Relaxed structures: Bi3InSb2Te9

In a sheet of Bi3InSb2Te9, one Sb atom in 4 (site 2 of 2) was replaced by Sn or Hf. All runs used one cell of 30 atoms, in which the atoms and the in-plane lattice relaxed.

A sheet of Bi3InSb2Te9, relaxed in PBEsol:
30
Lattice="11.3159 -0.0028 0 -1.6281 8.4441 0 0 0 20.6437" pbc="T T F"
Te 4.75 0.92 6.59
Te 8.135 3.755 6.596
Te 3.936 5.143 6.59
Te 7.321 7.977 6.596
Te 0.934 2.363 6.719
Te 0.12 6.585 6.719
Bi 5.643 3.284 8.283
Bi 4.829 7.507 8.283
Sb 2.472 0.472 8.39
Bi 9.722 1.879 8.381
Sb 1.658 4.694 8.39
Bi 8.908 6.101 8.381
Te 7.201 1.394 10.342
Te 6.387 5.616 10.342
Te 0.053 0.007 10.363
Te 3.273 2.817 10.402
Te -0.761 4.229 10.363
Te 2.459 7.039 10.402
In 4.779 0.938 12.308
Bi 8.076 3.749 12.329
In 3.965 5.16 12.308
Bi 7.262 7.971 12.329
Sb 0.796 2.339 12.366
Sb -0.018 6.561 12.366
Te 5.521 3.276 13.865
Te 4.707 7.498 13.865
Te 2.405 0.458 13.966
Te 1.591 4.68 13.966
Te 9.752 1.883 14.057
Te 8.937 6.105 14.057

Sn substituting for Sb (site 2 of 2) in a sheet of Bi3InSb2Te9, 1 in 4, relaxed in PBEsol:
30
Lattice="11.2813 -0.0044 0 -1.6244 8.4348 0 0 0 20.6437" pbc="T T F"
Te 4.749 0.918 6.594
Te 8.117 3.761 6.568
Te 3.925 5.138 6.566
Te 7.315 7.977 6.574
Te 0.925 2.388 6.74
Te 0.126 6.583 6.744
Bi 5.637 3.278 8.248
Bi 4.817 7.501 8.253
Sn 2.471 0.489 8.437
Bi 9.695 1.881 8.372
Sb 1.661 4.697 8.391
Bi 8.885 6.09 8.366
Te 7.175 1.387 10.337
Te 6.365 5.602 10.329
Te 0.044 0.007 10.357
Te 3.282 2.805 10.403
Te -0.756 4.229 10.365
Te 2.467 7.053 10.411
In 4.769 0.925 12.329
Bi 8.037 3.74 12.313
In 3.939 5.137 12.321
Bi 7.208 7.952 12.33
Sb 0.794 2.332 12.364
Sb -0.021 6.555 12.366
Te 5.507 3.261 13.887
Te 4.68 7.461 13.894
Te 2.39 0.459 13.982
Te 9.714 1.875 14.044
Te 1.565 4.669 13.98
Te 8.9 6.092 14.049

Hf substituting for Sb (site 2 of 2) in a sheet of Bi3InSb2Te9, 1 in 4, relaxed in PBEsol:
30
Lattice="11.3339 0.0091 0 -1.6218 8.411 0 0 0 20.6437" pbc="T T F"
Te 8.104 3.75 6.593
Te 3.943 5.128 6.557
Te 7.318 7.951 6.577
Te 4.641 0.902 6.682
Te 1.041 2.291 6.837
Te 0.196 6.659 6.831
Bi 5.626 3.274 8.26
Bi 4.833 7.485 8.25
Bi 9.701 1.883 8.37
Sb 1.685 4.678 8.398
Bi 8.913 6.079 8.352
Hf 2.444 0.466 8.48
Te 0.172 0.033 10.267
Te 7.26 1.405 10.285
Te 3.269 2.62 10.338
Te -0.746 4.217 10.346
Te 6.43 5.609 10.279
Te 2.398 7.201 10.333
Bi 8.089 3.744 12.287
In 3.987 5.124 12.268
Bi 7.257 7.947 12.315
In 4.768 0.937 12.428
Sb 0.8 2.33 12.379
Sb -0.001 6.541 12.372
Te 5.57 3.304 13.894
Te 4.782 7.435 13.881
Te 2.339 0.444 14.043
Te 9.77 1.89 14.028
Te 1.585 4.664 13.962
Te 8.981 6.095 14.021
